Relaxed structures: La5Sn3I

In La5Sn3I, a fraction x of the I atoms was replaced by Cl. Every composition used one cell of 18 atoms with 2 of these sites, and the atoms and the lattice relaxed.

La10Sn6ICl (P-31m), relaxed in PBEsol (Quantum ESPRESSO):
{"group": "P-31m", "cell": {"a": 9.605, "c": 6.865}, "sites": [["Cl", "1b", 0, 0, 0.5], ["I", "1a", 0, 0, 0], ["La", "2c", "1/3", "2/3", 0], ["La", "2d", "1/3", "2/3", 0.5], ["La", "6k", 0, 0.269, 0.2635], ["Sn", "6k", 0, 0.3854, 0.7529]]}
